Relaxed structures: Sc5ZrP6

One point defect at a time was put into Sc5ZrP6: P vacancy (site 2 of 2); Sc-on-P antisite (site 2 of 2); Zr-on-Sc antisite (site 2 of 3). The perfect cell has 36 atoms. Its lattice was held, and the atoms relaxed.

A neutral P vacancy (site 2 of 2) in Sc5ZrP6 (C2/m), 36-atom cell, relaxed in r2SCAN:
35
Lattice="-1.0836 -5.6291 -6.1289 -1.0836 5.6291 -6.1289 8.6677 0 -6.1312" pbc="T T T"
P 6.51 -3.759 -13.778
P 6.509 0.012 -13.812
Sc 1.085 -1.874 -12.252
Sc 7.536 -1.818 -12.304
Sc 4.329 -0.002 -12.256
Sc 1.143 1.879 -12.292
P 5.433 -5.62 -10.726
P -1.081 -1.856 -10.724
P 5.434 -1.886 -10.729
P 2.147 0.008 -10.725
P 5.423 1.875 -10.725
Sc 6.437 -3.752 -9.155
Sc 3.254 -1.872 -9.204
Zr 6.497 -0.006 -9.207
Sc 3.245 1.876 -9.197
Sc 6.501 3.757 -9.203
Zr 0.051 -0.074 -9.139
P 4.331 -3.751 -7.661
P 7.591 -1.883 -7.678
P 4.337 0.001 -7.666
P 1.07 1.873 -7.68
P 4.333 3.755 -7.663
P 1.08 -5.617 -7.646
P 1.073 -1.883 -7.646
Sc 8.633 -0.049 -6.167
Sc 5.413 -1.871 -6.121
Sc 2.173 -0.001 -6.119
Sc -1.079 1.878 -6.135
Sc 5.422 1.875 -6.131
P 3.233 -1.882 -4.597
P -0.002 -0.019 -4.598
P 3.249 1.875 -4.601
Zr 4.337 -0.003 -3.072
Sc 1.079 1.872 -3.062
Sc 1.121 -1.821 -3.024

A neutral P vacancy (site 2 of 2) in Sc5ZrP6 (C2/m), 36-atom cell, relaxed in PBEsol:
35
Lattice="-1.0699 -5.5591 -6.0529 -1.0699 5.5591 -6.0529 8.563 0 -6.0559" pbc="T T T"
P 4.3 0.009 -16.648
P 6.431 -3.708 -13.608
P 6.427 0.008 -13.636
P 6.431 3.7 -13.629
Sc 1.072 -1.847 -12.1
Sc 7.451 -1.802 -12.144
Sc 4.277 -0.001 -12.106
Sc 1.124 1.853 -12.137
P 5.362 -1.865 -10.6
P -1.069 -1.839 -10.594
P 2.129 0.007 -10.594
P 5.355 1.856 -10.596
Sc 3.215 -1.851 -9.088
Zr 6.419 -0.007 -9.095
Sc 3.206 1.853 -9.084
Sc 6.423 3.711 -9.09
Sc 6.367 -3.703 -9.046
Zr 0.047 -0.068 -9.03
P 1.063 -5.551 -7.553
P 4.282 -3.7 -7.564
P 1.063 -1.86 -7.552
P 4.28 0.001 -7.569
P 1.062 1.854 -7.58
P 4.283 3.704 -7.567
Sc 8.534 -0.04 -6.086
Sc 5.357 1.849 -6.055
Sc -1.066 1.852 -6.06
Sc 5.347 -1.845 -6.047
Sc 2.146 -0.002 -6.044
P 3.194 -1.861 -4.542
P 0.003 -0.015 -4.543
P 3.207 1.855 -4.547
Sc 1.102 -1.805 -2.993
Zr 4.285 -0.002 -3.034
Sc 1.068 1.849 -3.022

A neutral Sc-on-P antisite (site 2 of 2) in Sc5ZrP6 (C2/m), 36-atom cell, relaxed in r2SCAN:
36
Lattice="-1.0836 -5.6291 -6.1289 -1.0836 5.6291 -6.1289 8.6677 0 -6.1312" pbc="T T T"
P 6.436 0.111 -13.924
P 3.429 1.854 -13.929
P 6.461 3.724 -13.746
P 0.027 0.101 -13.624
Sc 7.23 -1.652 -12.458
Sc 1.562 1.728 -12.435
Sc 4.328 -0.024 -12.27
Sc 1.087 -1.921 -12.201
Sc 7.572 1.845 -12.221
Sc 4.313 3.734 -12.224
Sc 7.477 5.537 -12.231
P 5.341 -1.875 -10.729
P 2.184 -0.059 -10.683
P 5.398 1.838 -10.709
P 2.011 3.669 -10.687
P 5.369 5.605 -10.721
Sc 6.521 -3.71 -9.305
Sc 3.233 -1.909 -9.183
Zr 0.024 -0.072 -9.152
Zr 6.476 -0.041 -9.178
Sc 3.222 1.841 -9.166
Sc 6.456 3.722 -9.219
Zr 3.217 5.585 -9.186
Sc 0.068 3.939 -8.818
P 4.306 3.722 -7.658
P 4.312 -0.034 -7.644
P 1.06 1.841 -7.627
P 7.555 1.846 -7.634
P 1.006 -1.947 -7.54
Sc 2.161 -0.014 -6.114
Sc 5.374 1.845 -6.122
Sc 0.562 -3.004 -5.121
P -0.017 -0.193 -4.581
P 3.218 1.833 -4.568
P -0.013 3.724 -4.568
Sc 1.047 1.847 -3.023

A neutral Sc-on-P antisite (site 2 of 2) in Sc5ZrP6 (C2/m), 36-atom cell, relaxed in PBEsol:
36
Lattice="-1.0699 -5.5591 -6.0529 -1.0699 5.5591 -6.0529 8.563 0 -6.0559" pbc="T T T"
P 3.448 1.838 -13.802
P 6.354 0.105 -13.736
P 6.401 -3.726 -13.572
P 6.366 3.665 -13.583
P 0.016 0.124 -13.434
Sc 7.173 -1.634 -12.256
Sc 1.607 1.73 -12.331
Sc 1.065 -1.883 -12.054
Sc 4.276 -0.021 -12.117
Sc 7.478 1.821 -12.067
Sc 4.252 3.697 -12.069
Sc 7.358 5.447 -12.087
P 5.271 -1.847 -10.588
P 2.147 -0.041 -10.559
P 5.323 1.827 -10.577
P 1.976 3.622 -10.559
P 5.3 5.538 -10.582
Sc 6.493 -3.664 -9.231
Sc 3.186 -1.877 -9.069
Zr 6.386 -0.024 -9.058
Sc 3.174 1.825 -9.053
Sc 6.38 3.679 -9.092
Zr 3.164 5.518 -9.072
Zr 0.025 -0.103 -9
Sc 0.04 3.911 -8.733
P 4.251 3.68 -7.559
P 4.247 -0.027 -7.545
P 1.035 1.832 -7.544
P 1.006 -1.943 -7.428
Sc 2.12 -0.014 -6.03
Sc 5.305 1.828 -6.042
Sc 0.604 -3.14 -5.079
P -0.02 -0.157 -4.517
P 3.173 1.822 -4.516
P -0.019 3.683 -4.512
Sc 1.028 1.824 -2.993

A neutral Zr-on-Sc antisite (site 2 of 3) in Sc5ZrP6 (C2/m), 36-atom cell, relaxed in r2SCAN:
36
Lattice="-1.0836 -5.6291 -6.1289 -1.0836 5.6291 -6.1289 8.6677 0 -6.1312" pbc="T T T"
Sc 5.417 -1.874 -15.324
Sc 5.417 1.874 -15.324
P 6.503 0 -13.793
P 3.249 1.872 -13.791
Sc 4.339 0.002 -12.261
Sc 7.583 1.876 -12.26
Sc 4.334 3.752 -12.259
P 5.418 -1.875 -10.728
P 2.168 -0.001 -10.73
P -1.082 1.872 -10.726
P 5.419 1.876 -10.726
P 2.168 3.754 -10.724
Sc 3.254 -1.876 -9.191
Zr -0.001 0 -9.192
Zr 6.501 0.001 -9.195
Sc 3.252 1.875 -9.197
P 1.082 -1.875 -7.665
P 7.584 -1.875 -7.663
P 4.335 0.002 -7.663
P 1.084 1.877 -7.661
P 7.582 1.876 -7.665
P 4.335 3.754 -7.663
P 1.082 5.628 -7.659
Sc 2.167 -3.746 -6.13
Sc -1.084 -1.877 -6.129
Sc 2.167 -0.005 -6.13
Sc 8.662 0.002 -6.13
Sc 5.419 1.876 -6.13
Zr 2.167 3.753 -6.13
P -0.001 0.002 -4.596
P 6.498 0 -4.598
P 3.249 1.877 -4.598
P -0.002 3.754 -4.596
Sc 1.079 -1.876 -3.068
Zr 4.335 0 -3.067
Sc 1.082 1.875 -3.063

A neutral Zr-on-Sc antisite (site 2 of 3) in Sc5ZrP6 (C2/m), 36-atom cell, relaxed in PBEsol:
36
Lattice="-1.0699 -5.5591 -6.0529 -1.0699 5.5591 -6.0529 8.563 0 -6.0559" pbc="T T T"
Sc 5.353 -1.851 -15.135
Sc 5.353 1.851 -15.135
P 6.423 -3.702 -13.621
P 3.22 -1.856 -13.62
P 6.42 -0.001 -13.621
P 3.213 1.852 -13.618
P 6.425 3.704 -13.618
Zr 1.071 -1.85 -12.107
Sc 4.287 0.001 -12.109
P 5.35 -1.855 -10.598
P 2.149 0.003 -10.595
P 5.352 1.857 -10.596
P 2.141 3.703 -10.593
P 5.355 5.558 -10.595
Sc 3.215 -1.853 -9.079
Zr 0 -0.002 -9.08
Zr 6.423 0.001 -9.082
Sc 3.213 1.853 -9.081
Zr 3.212 5.557 -9.081
P 1.071 -1.856 -7.568
P 4.278 0.002 -7.567
P 1.072 1.854 -7.566
Sc 2.141 -3.704 -6.054
Sc -1.07 -1.851 -6.053
Sc 5.352 -1.851 -6.055
Sc 2.141 -0.003 -6.054
Sc 8.558 0.001 -6.055
Sc -1.071 1.85 -6.053
Sc 5.353 1.85 -6.054
P -0.001 -3.707 -4.543
P 0.004 0.002 -4.541
P 3.21 1.854 -4.542
P -0.008 3.703 -4.541
Sc 1.068 -1.853 -3.029
Sc 1.069 1.853 -3.027
P 2.133 0.003 -1.513
